Relaxed structures: KLaHfTiO6

In KLaHfTiO6, every La atom was replaced by Al, Sc, Y or Bi. Each began in the structure of KLaHfTiO6, and the atoms and the lattice relaxed within its symmetry.

KLaHfTiO6 (F-43m), unstable to distortion according to a learned potential, relaxed in LDA (VASP):
{"group": "F-43m", "cell": {"a": 7.907}, "sites": [["Hf", "4b", 0, 0, 0.5], ["K", "4d", 0.25, 0.25, 0.75], ["La", "4c", 0.25, 0.25, 0.25], ["O", "24f", 0, 0, 0.2437], ["Ti", "4a", 0, 0, 0]]}

KAlHfTiO6 (F-43m), unstable to distortion according to a learned potential, relaxed in PBEsol (our DFT code):
{"group": "F-43m", "cell": {"a": 7.915}, "sites": [["Al", "4c", 0.25, 0.25, 0.25], ["Hf", "4b", 0, 0, 0.5], ["K", "4d", 0.25, 0.25, 0.75], ["O", "24f", 0, 0, 0.2428], ["Ti", "4a", 0, 0, 0]]}

KAlHfTiO6 (F-43m), unstable to distortion according to a learned potential, relaxed in LDA (VASP):
{"group": "F-43m", "cell": {"a": 7.848}, "sites": [["Al", "4c", 0.25, 0.25, 0.25], ["Hf", "4b", 0, 0, 0.5], ["K", "4d", 0.25, 0.25, 0.75], ["O", "24f", 0, 0, 0.2432], ["Ti", "4a", 0, 0, 0]]}

KScHfTiO6 (F-43m), unstable to distortion according to a learned potential, relaxed in PBEsol (our DFT code):
{"group": "F-43m", "cell": {"a": 7.892}, "sites": [["Hf", "4b", 0, 0, 0.5], ["K", "4d", 0.25, 0.25, 0.75], ["O", "24f", 0, 0, 0.243], ["Sc", "4c", 0.25, 0.25, 0.25], ["Ti", "4a", 0, 0, 0]]}

KScHfTiO6 (F-43m), unstable to distortion according to a learned potential, relaxed in LDA (VASP):
{"group": "F-43m", "cell": {"a": 7.825}, "sites": [["Hf", "4b", 0, 0, 0.5], ["K", "4d", 0.25, 0.25, 0.75], ["O", "24f", 0, 0, 0.2435], ["Sc", "4c", 0.25, 0.25, 0.25], ["Ti", "4a", 0, 0, 0]]}

KYHfTiO6 (F-43m), unstable to distortion according to a learned potential, relaxed in PBEsol (our DFT code):
{"group": "F-43m", "cell": {"a": 7.921}, "sites": [["Hf", "4b", 0, 0, 0.5], ["K", "4d", 0.25, 0.25, 0.75], ["O", "24f", 0, 0, 0.2432], ["Ti", "4a", 0, 0, 0], ["Y", "4c", 0.25, 0.25, 0.25]]}

KYHfTiO6 (F-43m), unstable to distortion according to a learned potential, relaxed in LDA (VASP):
{"group": "F-43m", "cell": {"a": 7.853}, "sites": [["Hf", "4b", 0, 0, 0.5], ["K", "4d", 0.25, 0.25, 0.75], ["O", "24f", 0, 0, 0.2436], ["Ti", "4a", 0, 0, 0], ["Y", "4c", 0.25, 0.25, 0.25]]}

KBiHfTiO6 (F-43m), unstable to distortion according to a learned potential, relaxed in r2SCAN (our DFT code):
{"group": "F-43m", "cell": {"a": 7.992}, "sites": [["Bi", "4c", 0.25, 0.25, 0.25], ["Hf", "4b", 0, 0, 0.5], ["K", "4d", 0.25, 0.25, 0.75], ["O", "24f", 0, 0, 0.2432], ["Ti", "4a", 0, 0, 0]]}

KBiHfTiO6 (F-43m), unstable to distortion according to a learned potential, relaxed in LDA (VASP):
{"group": "F-43m", "cell": {"a": 7.9}, "sites": [["Bi", "4c", 0.25, 0.25, 0.25], ["Hf", "4b", 0, 0, 0.5], ["K", "4d", 0.25, 0.25, 0.75], ["O", "24f", 0, 0, 0.2435], ["Ti", "4a", 0, 0, 0]]}

KYHfTiO6 (F-43m), held on the lattice of KLaHfTiO6, relaxed in r2SCAN (our DFT code):
{"group": "F-43m", "cell": {"a": 8.005}, "sites": [["Hf", "4b", 0, 0, 0.5], ["K", "4d", 0.25, 0.25, 0.75], ["O", "24f", 0, 0, 0.2434], ["Ti", "4a", 0, 0, 0], ["Y", "4c", 0.25, 0.25, 0.25]]}

KYHfTiO6 (F-43m), held on the lattice of KLaHfTiO6, relaxed in PBEsol (our DFT code):
{"group": "F-43m", "cell": {"a": 7.975}, "sites": [["Hf", "4b", 0, 0, 0.5], ["K", "4d", 0.25, 0.25, 0.75], ["O", "24f", 0, 0, 0.2433], ["Ti", "4a", 0, 0, 0], ["Y", "4c", 0.25, 0.25, 0.25]]}

KYHfTiO6 (F-43m), held on the lattice of KLaHfTiO6, relaxed in LDA (VASP):
{"group": "F-43m", "cell": {"a": 7.907}, "sites": [["Hf", "4b", 0, 0, 0.5], ["K", "4d", 0.25, 0.25, 0.75], ["O", "24f", 0, 0, 0.2437], ["Ti", "4a", 0, 0, 0], ["Y", "4c", 0.25, 0.25, 0.25]]}
